Relaxed structures: NbSn2S4Se2

In NbSn2S4Se2, a fraction x of the S atoms was replaced by Te. Every composition used one cell of 9 atoms with 4 of these sites, and the atoms and the lattice relaxed.

NbSn2TeS3Se2 (Cm), relaxed in rVV10:
{"group": "Cm", "cell": {"a": 14.095, "b": 3.741, "c": 9.1, "beta": 101.75}, "sites": [["Nb", "2a", 0.0295, 0, 0.4796], ["S", "2a", 0.1442, 0.5, 0.5209], ["S", "2a", 0.1804, 0.5, 0.134], ["S", "2a", 0.3011, 0, 0.8732], ["Se", "2a", 0.0186, 0, 0.7729], ["Se", "2a", 0.4738, 0.5, 0.2021], ["Sn", "2a", 0.1679, 0.5, 0.8436], ["Sn", "2a", 0.3137, 0, 0.1708], ["Te", "2a", 0.3709, 0, 0.5029]]}

NbSn2Te2S2Se2 (Cm), relaxed in rVV10:
{"group": "Cm", "cell": {"a": 14.251, "b": 3.867, "c": 9.362, "beta": 102.29}, "sites": [["Nb", "2a", 0.4726, 0.5, 0.5196], ["S", "2a", 0.3229, 0, 0.8683], ["S", "2a", 0.3649, 0, 0.4819], ["Se", "2a", 0.0244, 0, 0.7844], ["Se", "2a", 0.4802, 0.5, 0.2277], ["Sn", "2a", 0.1937, 0.5, 0.8236], ["Sn", "2a", 0.3376, 0, 0.1579], ["Te", "2a", 0.1296, 0.5, 0.5029], ["Te", "2a", 0.1741, 0.5, 0.1336]]}

NbSn2Te3SSe2 (Cm), relaxed in rVV10:
{"group": "Cm", "cell": {"a": 14.652, "b": 3.856, "c": 9.671, "beta": 102.7}, "sites": [["Nb", "2a", 0.0236, 0, 0.4874], ["S", "2a", 0.1285, 0.5, 0.5174], ["Se", "2a", 0.0211, 0, 0.7648], ["Se", "2a", 0.4778, 0.5, 0.2199], ["Sn", "2a", 0.1616, 0.5, 0.8383], ["Sn", "2a", 0.3265, 0, 0.1749], ["Te", "2a", 0.1677, 0.5, 0.146], ["Te", "2a", 0.324, 0, 0.8594], ["Te", "2a", 0.3691, 0, 0.4918]]}

NbSn2Te4Se2 (C2/m), relaxed in rVV10:
{"group": "C2/m", "cell": {"a": 14.599, "b": 3.883, "c": 9.749, "beta": 100.54}, "sites": [["Nb", "2c", 0, 0, 0.5], ["Se", "4i", 0.0233, 0, 0.7731], ["Sn", "4i", 0.1685, 0.5, 0.8303], ["Te", "4i", 0.1437, 0.5, 0.5047], ["Te", "4i", 0.1681, 0.5, 0.1386]]}
